Crystal record: W3Ag (R-3m)

This crystal was derived from W3Mo (R-3m; itself made from W by substitution) by replacing Mo by Ag.

Method
VASP relaxed the cell in PBEsol, with PBE PAW potentials (Ag, W_sv), a 450 eV cutoff, Gaussian smearing of 0.1 eV. A copy was also relaxed with the machine-learned potential MACE-MPA-0.

Computing times, on virtual CPUs of a shared server
Method | k-points | One run
PBEsol (VASP) | 14×14×14 | 92 s on 4 CPUs
rSCAN (VASP) | 14×14×14 | 2.8 min on 4 CPUs
MACE-MPA-0 | n/a | under 1 s on 1 CPU
One run is the wall time to compute the 4-atom cell from scratch, at fixed geometry with those k-points, plus any analysis of its bands, orbitals and charges, which differs between methods.

A machine-learned potential finds that this structure, once disturbed, distorts and gains at least 19 meV per atom. The plasma energy is the unscreened one, from the bands' slopes on the Fermi surface, which was sampled on a fine grid of its own, and not on the k-mesh. It is not the plasmon's energy, which is shifted by transitions between bands. Among metals that have been measured, Drude fits to optical data mostly come within 10% of such values for simple and noble metals. They are up to about 40% lower for transition metals and their compounds, and lower still for strongly correlated ones. The mean over directions is a root mean square. Spin-orbit coupling can matter with W: in tests on metals with 5d elements, it lowered the plasma energy by 5% typically and 17% at most. The product ρλ of resistivity and mean free path follows from the Fermi surface alone, which was sampled on a fine grid of its own, and not on the k-mesh. It assumes one mean free path λ for all electrons, and gives neither ρ nor λ by itself. The smaller it is, the less resistivity a thin film's or wire's surfaces add. As a guide to real films it is rough: among metals that have been measured, fits to resistivity against thickness match it for some, and are larger for most, at times tenfold. The mean over directions is a harmonic one. Spin-orbit coupling can matter with W: in tests on W and Pt, it raised ρλ by 10 to 25%.

Properties
Method | Formation energy (eV/atom) | Volume per atom (Å³) | Drude plasma energy (mean over directions), in eV | Resistivity times mean free path, ρλ (mean over directions), in 10⁻¹⁶ Ω m²
PBEsol | 0.462 | 15.83 | 5.36 | 10.05
MACE-MPA-0 | 0.474 | 15.97 | n/a | n/a

It has no band gap in PBEsol, and the states at the Fermi level are mainly W d. With a finer grid through the Fermi surface, PBEsol gives a Drude plasma energy (mean over directions) of 5.24 eV.

Stability
At 0 K, MACE-MPA-0 finds it unstable, with imaginary vibration at the zone centre (down to 29i cm⁻¹). In PBEsol it is unstable against its elements.

Structure
The crystal is trigonal (R-3m). Its primitive cell in extended XYZ format, in Å:
4
Lattice="0 0 2.6624 0 -5.241 0.8875 4.5388 2.6205 0.8875" pbc="T T T"
Ag 0 0 0
W 2.269 1.31 1.775
W 0 -2.62 1.775
W 2.269 -1.31 0.887